Relaxed structures: Ni4GeSi3

In Ni4GeSi3, every Ni atom was replaced by Co, Pd or Pt. Each began in the structure of Ni4GeSi3, and the atoms and the lattice relaxed within its symmetry.

Ni4GeSi3 (Pm), relaxed in LDA (GPAW):
{"group": "Pm", "cell": {"a": 5.135, "b": 3.338, "c": 5.534, "beta": 90.06}, "sites": [["Ge", "1a", 0.6833, 0, 0.0884], ["Ni", "1a", 0.0119, 0, 0.8063], ["Ni", "1a", 0.5063, 0, 0.6853], ["Ni", "1b", 0.0002, 0.5, 0.1912], ["Ni", "1b", 0.4853, 0.5, 0.3186], ["Si", "1a", 0.1812, 0, 0.4158], ["Si", "1b", 0.3147, 0.5, 0.91], ["Si", "1b", 0.8171, 0.5, 0.5843]]}

Ni4GeSi3 (Pm), relaxed in PW91 (SIESTA):
{"group": "Pm", "cell": {"a": 5.266, "b": 3.387, "c": 5.718, "beta": 90.04}, "sites": [["Ge", "1a", 0.6815, 0, 0.0852], ["Ni", "1a", 0.0117, 0, 0.8045], ["Ni", "1a", 0.5048, 0, 0.6849], ["Ni", "1b", 0.0029, 0.5, 0.1931], ["Ni", "1b", 0.485, 0.5, 0.3198], ["Si", "1a", 0.1792, 0, 0.4191], ["Si", "1b", 0.3162, 0.5, 0.9126], ["Si", "1b", 0.8187, 0.5, 0.5809]]}

Pd4GeSi3 (Pm), relaxed in LDA (GPAW):
{"group": "Pm", "cell": {"a": 5.549, "b": 3.47, "c": 6.061, "beta": 90.01}, "sites": [["Ge", "1a", 0.6787, 0, 0.0784], ["Pd", "1a", 0.008, 0, 0.804], ["Pd", "1a", 0.5027, 0, 0.6876], ["Pd", "1b", 0.0025, 0.5, 0.1932], ["Pd", "1b", 0.4905, 0.5, 0.3171], ["Si", "1a", 0.1795, 0, 0.4236], ["Si", "1b", 0.3186, 0.5, 0.9206], ["Si", "1b", 0.8196, 0.5, 0.5755]]}

Pd4GeSi3 (Pm), relaxed in PW91 (SIESTA):
{"group": "Pm", "cell": {"a": 5.735, "b": 3.45, "c": 6.308, "beta": 90.02}, "sites": [["Ge", "1a", 0.6779, 0, 0.0725], ["Pd", "1a", 0.008, 0, 0.8019], ["Pd", "1a", 0.5012, 0, 0.6877], ["Pd", "1b", 0.0062, 0.5, 0.195], ["Pd", "1b", 0.4897, 0.5, 0.3184], ["Si", "1a", 0.1794, 0, 0.4295], ["Si", "1b", 0.3183, 0.5, 0.9256], ["Si", "1b", 0.8193, 0.5, 0.5694]]}

Pt4GeSi3 (Pm), relaxed in LDA (GPAW):
{"group": "Pm", "cell": {"a": 5.599, "b": 3.61, "c": 5.925, "beta": 90.18}, "sites": [["Ge", "1a", 0.6808, 0, 0.088], ["Pt", "1a", 0.0007, 0, 0.7986], ["Pt", "1a", 0.4946, 0, 0.6914], ["Pt", "1b", 0.0084, 0.5, 0.1929], ["Pt", "1b", 0.4962, 0.5, 0.3182], ["Si", "1a", 0.1805, 0, 0.4141], ["Si", "1b", 0.3193, 0.5, 0.9137], ["Si", "1b", 0.8196, 0.5, 0.583]]}

Pt4GeSi3 (Pm), relaxed in PW91 (SIESTA):
{"group": "Pm", "cell": {"a": 5.756, "b": 3.663, "c": 6.058, "beta": 90.22}, "sites": [["Ge", "1a", 0.6822, 0, 0.0878], ["Pt", "1a", 0.4913, 0, 0.6933], ["Pt", "1a", 0.9989, 0, 0.7938], ["Pt", "1b", 0.0122, 0.5, 0.1945], ["Pt", "1b", 0.4962, 0.5, 0.3197], ["Si", "1a", 0.1815, 0, 0.415], ["Si", "1b", 0.3192, 0.5, 0.9149], ["Si", "1b", 0.8185, 0.5, 0.5811]]}

Pd4GeSi3 (Pm), held on the lattice of Ni4GeSi3, relaxed in LDA (GPAW):
{"group": "Pm", "cell": {"a": 5.135, "b": 3.338, "c": 5.534, "beta": 90.06}, "sites": [["Ge", "1a", 0.6658, 0, 0.0857], ["Pd", "1a", 0.0183, 0, 0.8144], ["Pd", "1a", 0.5146, 0, 0.68], ["Pd", "1b", 0.4801, 0.5, 0.3233], ["Pd", "1b", 0.9903, 0.5, 0.1833], ["Si", "1a", 0.1651, 0, 0.417], ["Si", "1b", 0.3323, 0.5, 0.914], ["Si", "1b", 0.8335, 0.5, 0.5823]]}

Pd4GeSi3 (Pm), held on the lattice of Ni4GeSi3, relaxed in PW91 (SIESTA):
{"group": "Pm", "cell": {"a": 5.266, "b": 3.387, "c": 5.718, "beta": 90.04}, "sites": [["Ge", "1a", 0.6657, 0, 0.0829], ["Pd", "1a", 0.0184, 0, 0.8132], ["Pd", "1a", 0.5138, 0, 0.6799], ["Pd", "1b", 0.4799, 0.5, 0.3238], ["Pd", "1b", 0.9923, 0.5, 0.1842], ["Si", "1a", 0.1648, 0, 0.4201], ["Si", "1b", 0.332, 0.5, 0.9165], ["Si", "1b", 0.8331, 0.5, 0.5794]]}
